Relaxed structures: RbNaCdSe2

In RbNaCdSe2, every Cd atom was replaced by Mg or Zn. Each began in the structure of RbNaCdSe2, and the atoms and the lattice relaxed within its symmetry.

RbNaCdSe2 (I-4m2), relaxed in PBEsol (VASP):
{"group": "I-4m2", "cell": {"a": 4.47, "c": 14.215}, "sites": [["Cd", "2d", 0, 0.5, 0.75], ["Na", "2c", 0, 0.5, 0.25], ["Rb", "2a", 0, 0, 0], ["Se", "4e", 0, 0, 0.3627]]}

RbNaCdSe2 (I-4m2), relaxed in mBEEF (VASP):
{"group": "I-4m2", "cell": {"a": 4.528, "c": 14.67}, "sites": [["Cd", "2d", 0, 0.5, 0.75], ["Na", "2c", 0, 0.5, 0.25], ["Rb", "2a", 0, 0, 0], ["Se", "4e", 0, 0, 0.3575]]}

RbNaCdSe2 (I-4m2), relaxed in PBEsol+D3 (SIESTA):
{"group": "I-4m2", "cell": {"a": 4.455, "c": 14.204}, "sites": [["Cd", "2d", 0, 0.5, 0.75], ["Na", "2c", 0, 0.5, 0.25], ["Rb", "2a", 0, 0, 0], ["Se", "4e", 0, 0, 0.3635]]}

RbNaMgSe2 (I-4m2), relaxed in PBEsol (VASP):
{"group": "I-4m2", "cell": {"a": 4.47, "c": 14.187}, "sites": [["Mg", "2d", 0, 0.5, 0.75], ["Na", "2c", 0, 0.5, 0.25], ["Rb", "2a", 0, 0, 0], ["Se", "4e", 0, 0, 0.3569]]}

RbNaMgSe2 (I-4m2), relaxed in mBEEF (VASP):
{"group": "I-4m2", "cell": {"a": 4.494, "c": 14.533}, "sites": [["Mg", "2d", 0, 0.5, 0.75], ["Na", "2c", 0, 0.5, 0.25], ["Rb", "2a", 0, 0, 0], ["Se", "4e", 0, 0, 0.3518]]}

RbNaMgSe2 (I-4m2), relaxed in PBEsol+D3 (SIESTA):
{"group": "I-4m2", "cell": {"a": 4.473, "c": 14.108}, "sites": [["Mg", "2d", 0, 0.5, 0.75], ["Na", "2c", 0, 0.5, 0.25], ["Rb", "2a", 0, 0, 0], ["Se", "4e", 0, 0, 0.3577]]}

RbNaZnSe2 (I-4m2), relaxed in PBEsol (VASP):
{"group": "I-4m2", "cell": {"a": 4.322, "c": 14.034}, "sites": [["Na", "2c", 0, 0.5, 0.25], ["Rb", "2a", 0, 0, 0], ["Se", "4e", 0, 0, 0.3581], ["Zn", "2d", 0, 0.5, 0.75]]}

RbNaZnSe2 (I-4m2), relaxed in mBEEF (VASP):
{"group": "I-4m2", "cell": {"a": 4.365, "c": 14.481}, "sites": [["Na", "2c", 0, 0.5, 0.25], ["Rb", "2a", 0, 0, 0], ["Se", "4e", 0, 0, 0.3536], ["Zn", "2d", 0, 0.5, 0.75]]}

RbNaZnSe2 (I-4m2), relaxed in PBEsol+D3 (SIESTA):
{"group": "I-4m2", "cell": {"a": 4.322, "c": 13.868}, "sites": [["Na", "2c", 0, 0.5, 0.25], ["Rb", "2a", 0, 0, 0], ["Se", "4e", 0, 0, 0.3596], ["Zn", "2d", 0, 0.5, 0.75]]}

RbNaMgSe2 (I-4m2), held on the lattice of RbNaCdSe2, relaxed in r2SCAN (VASP):
{"group": "I-4m2", "cell": {"a": 4.504, "c": 14.479}, "sites": [["Mg", "2d", 0, 0.5, 0.75], ["Na", "2c", 0, 0.5, 0.25], ["Rb", "2a", 0, 0, 0], ["Se", "4e", 0, 0, 0.3531]]}

RbNaMgSe2 (I-4m2), held on the lattice of RbNaCdSe2, relaxed in PBEsol (VASP):
{"group": "I-4m2", "cell": {"a": 4.47, "c": 14.215}, "sites": [["Mg", "2d", 0, 0.5, 0.75], ["Na", "2c", 0, 0.5, 0.25], ["Rb", "2a", 0, 0, 0], ["Se", "4e", 0, 0, 0.3568]]}

RbNaMgSe2 (I-4m2), held on the lattice of RbNaCdSe2, relaxed in mBEEF (VASP):
{"group": "I-4m2", "cell": {"a": 4.528, "c": 14.668}, "sites": [["Mg", "2d", 0, 0.5, 0.75], ["Na", "2c", 0, 0.5, 0.25], ["Rb", "2a", 0, 0, 0], ["Se", "4e", 0, 0, 0.3504]]}

RbNaMgSe2 (I-4m2), held on the lattice of RbNaCdSe2, relaxed in PBEsol+D3 (SIESTA):
{"group": "I-4m2", "cell": {"a": 4.455, "c": 14.205}, "sites": [["Mg", "2d", 0, 0.5, 0.75], ["Na", "2c", 0, 0.5, 0.25], ["Rb", "2a", 0, 0, 0], ["Se", "4e", 0, 0, 0.3578]]}
